Relaxed structures: Ti3MoFe2

In Ti3MoFe2, a fraction x of the Mo atoms was replaced by W. Every composition used one cell of 12 atoms with 2 of these sites, and the atoms and the lattice relaxed.

Ti3MoFe2 (P4/mmm), relaxed in r2SCAN (VASP):
{"group": "P4/mmm", "cell": {"a": 2.991, "c": 9.224}, "sites": [["Fe", "2h", 0.5, 0.5, 0.1578], ["Mo", "1d", 0.5, 0.5, 0.5], ["Ti", "1a", 0, 0, 0], ["Ti", "2g", 0, 0, 0.3175]]}

Ti3MoFe2 (P4/mmm), relaxed in PBEsol (VASP):
{"group": "P4/mmm", "cell": {"a": 2.969, "c": 9.11}, "sites": [["Fe", "2h", 0.5, 0.5, 0.1583], ["Mo", "1d", 0.5, 0.5, 0.5], ["Ti", "1a", 0, 0, 0], ["Ti", "2g", 0, 0, 0.3184]]}

Ti6MoWFe4 (I4/mmm), relaxed in PBEsol (VASP):
{"group": "I4/mmm", "cell": {"a": 4.201, "c": 18.269}, "sites": [["Fe", "4e", 0, 0, 0.1714], ["Fe", "4e", 0, 0, 0.329], ["Mo", "2a", 0, 0, 0], ["Ti", "4d", 0, 0.5, 0.25], ["Ti", "8g", 0, 0.5, 0.0914], ["W", "2b", 0, 0, 0.5]]}

Ti3WFe2 (P4/mmm), relaxed in r2SCAN (VASP):
{"group": "P4/mmm", "cell": {"a": 2.987, "c": 9.317}, "sites": [["Fe", "2h", 0.5, 0.5, 0.1562], ["Ti", "1a", 0, 0, 0], ["Ti", "2g", 0, 0, 0.3139], ["W", "1d", 0.5, 0.5, 0.5]]}

Ti3WFe2 (P4/mmm), relaxed in PBEsol (VASP):
{"group": "P4/mmm", "cell": {"a": 2.971, "c": 9.164}, "sites": [["Fe", "2h", 0.5, 0.5, 0.157], ["Ti", "1a", 0, 0, 0], ["Ti", "2g", 0, 0, 0.316], ["W", "1d", 0.5, 0.5, 0.5]]}
